Mo6Fe4Ni2C (Fd-3m)

The starting structure is that of Mo6Ni6C (Fd-3m), with the Ni on one of its sites replaced by Fe.

Method
VASP relaxed the atoms and the lattice in PBE, with PBE PAW potentials (C, Fe_pv, Ni_pv, Mo_pv), a 520 eV cutoff, Gaussian smearing of 0.1 eV and 4×4×4 k-points along the computed cell's own vectors. The spins are collinear and spin–orbit coupling is left out, so no moment has an orbital part. An atom's moment is the part within a sphere round it, so the atoms' moments needn't add up to the cell's. In a test, such moments on V to Ni lay typically 0.2 to 0.4 μB from measured ordered moments. In a test, a search of spin orders like the one below ended with antiparallel spins for three in four known antiferromagnets, and with parallel ones for seven in eight ferromagnets.

Computing times, on virtual CPUs of a shared Intel Xeon server
Method | k-points | Work | Runs | Total CPU time
PBE (VASP) | 4×4×4 | 1 cell of 26 atoms, relaxed | 4 | 3.2 h
A total includes any relaxation, mostly from another method's geometry, and further runs for band edges, spin states, other properties or references, whose cells and meshes can differ.

The PBE formation energy is against the pure elements, each relaxed by the same method, and has no fitted corrections. In a test on known compounds, such values lay typically 0.05 eV per atom from measured enthalpies, and over 0.18 in one case of ten. It doesn't show whether the crystal is stable against other compounds.

Structure
The crystal is cubic, Fd-3m (No. 227, origin choice 1), with a = 10.932 Å. These and the sites are of the conventional cell, and the computed one has 26 atoms.

Element | Site | Position | Spin moment in PBE (μB)
C | 8a | 0, 0, 0 | 0.02
Fe | 32e | 0.0817, 0.0817, 0.4183 | 1.56
Ni | 16d | 0.1250, 0.1250, 0.6250 | 0.25
Mo | 48f | 0, 0, 0.1965 | −0.11

Results
Property | Method and value
Net spin moment of the 26-atom cell | PBE gives 12.06 μB
Formation energy | PBE gives −0.030 eV/atom
Volume | PBE gives 12.56 Å³ per atom

In PBE the state given has parallel spins, and no gap or one of under 0.1 eV. Its spins started with sizes of 3 μB on Fe and 1.5 μB on Ni. The crystal was first relaxed from a start with parallel spins, and two other patterns of signs were then tried at that geometry. The first state is the one given. The nearest other had antiparallel spins that cancel, and lay within 1 meV per atom of Fe of it, above or below. So small a difference leaves the true order open. The relaxation kept the symmetry of the atoms and their starting spins. Any distortions of under 0.02 Å were then averaged out.